Relaxed structures: GeO2

The amount of Ga in GeO2 was varied, by putting it in place of one Ge atom in cells of 27 and 18 atoms. In each cell the atoms and the lattice relaxed.

Ga substituting for Ge in GeO2 (P3121), 11.1% Ga, spin-polarized, relaxed in r2SCAN (VASP):
27
Lattice="2.5482 4.2757 -5.6466 4.9745 -0.0074 5.5871 2.6175 -4.381 -5.6971" pbc="T T T"
Ge 3.92 1.847 -7.552
O 5.582 1.565 -7.015
O 5.645 -1.761 -6.23
O 3.083 2.575 -6.205
Ge 4.004 -2.014 -5.673
O 8.448 -0.504 -5.205
O 3.409 -0.447 -5.162
O 6.269 1.147 -4.439
O 3.808 -3.031 -4.256
Ge 7.329 -0.166 -3.907
Ge 2.346 -0.077 -3.821
O 6.368 -1.535 -3.439
O 3.732 2.952 -3.307
O 8.196 0.318 -2.458
O 3.273 0.331 -2.386
O 5.77 -3.999 -2.343
Ge 6.478 -2.452 -1.933
Ge 3.858 1.91 -1.903
O 8.15 -2.708 -1.47
O 5.532 1.695 -1.449
O 5.709 -1.612 -0.634
Ga 4.017 -1.777 -0.062
Ge 6.411 2.328 -0.076
O 3.27 -0.264 0.545
O 6.282 1.225 1.276
Ge 2.236 0.012 1.9
O 6.287 -1.413 2.261

Ga substituting for Ge in GeO2 (P3121), 11.1% Ga, spin-polarized, relaxed in PBEsol (VASP):
27
Lattice="2.4927 4.3322 -5.6873 5.0115 -0.0305 5.6757 2.537 -4.3485 -5.6804" pbc="T T T"
Ge 3.866 1.941 -7.611
O 5.529 1.673 -7.145
O 5.582 -1.723 -6.169
O 3.036 2.618 -6.212
Ge 3.925 -1.972 -5.659
O 3.314 -0.407 -5.161
O 8.323 -0.439 -5.176
O 3.73 -3.021 -4.254
O 6.172 1.206 -4.325
Ge 7.255 -0.066 -3.824
Ge 2.266 -0.013 -3.805
O 6.288 -1.442 -3.33
O 3.697 3.015 -3.276
O 3.233 0.385 -2.388
O 8.206 0.359 -2.403
O 5.788 -3.982 -2.341
Ge 6.45 -2.419 -1.874
Ge 3.862 1.944 -1.891
O 8.119 -2.683 -1.387
O 5.529 1.696 -1.412
O 5.649 -1.685 -0.513
Ga 3.913 -1.927 -0.011
Ge 6.388 2.349 -0.023
O 3.248 -0.319 0.539
O 6.242 1.271 1.359
Ge 2.251 0.009 1.933
O 6.219 -1.354 2.36

Ga substituting for Ge in GeO2 (P3121), 16.7% Ga, spin-polarized, relaxed in r2SCAN (VASP):
18
Lattice="2.5833 -4.3564 -0.1332 2.4811 4.2974 0 -0.3033 0.1751 11.1743" pbc="T T T"
Ga 1.527 2.644 0
O 3.355 -0.21 0.502
O 1.077 1.306 1.237
Ge 2.156 -0.022 1.723
O 1.095 -1.345 2.184
O 2.922 0.451 3.244
Ge 3.665 1.98 3.645
O 2.849 -2.546 4.115
O 2.821 2.733 4.982
Ge 1.206 2.44 5.587
O 3.236 -0.372 6.059
O 1.132 1.31 6.926
Ge 2.162 -0.017 7.396
O 1.209 -1.425 7.797
O 3.049 0.392 8.858
Ge 3.665 1.972 9.319
O 2.872 -2.595 9.804
O 2.902 2.916 10.539

Ga substituting for Ge in GeO2 (P3121), 16.7% Ga, spin-polarized, relaxed in PBEsol (VASP):
18
Lattice="2.5232 -4.3307 0.0056 2.4889 4.311 0 0.0127 -0.0074 11.459" pbc="T T T"
Ga 1.385 2.398 0
O 3.276 -0.305 0.565
O 1.158 1.278 1.441
Ge 2.244 0.002 1.946
O 1.235 -1.359 2.422
O 3.216 0.37 3.374
Ge 3.875 1.927 3.838
O 3.045 -2.634 4.347
O 3.031 2.616 5.22
Ge 1.373 2.364 5.73
O 3.286 -0.405 6.244
O 1.221 1.293 7.117
Ge 2.267 -0.019 7.626
O 1.249 -1.368 8.09
O 3.231 0.363 9.042
Ge 1.416 -2.394 9.518
O 3.064 -2.696 10.023
O 3.122 2.657 10.9
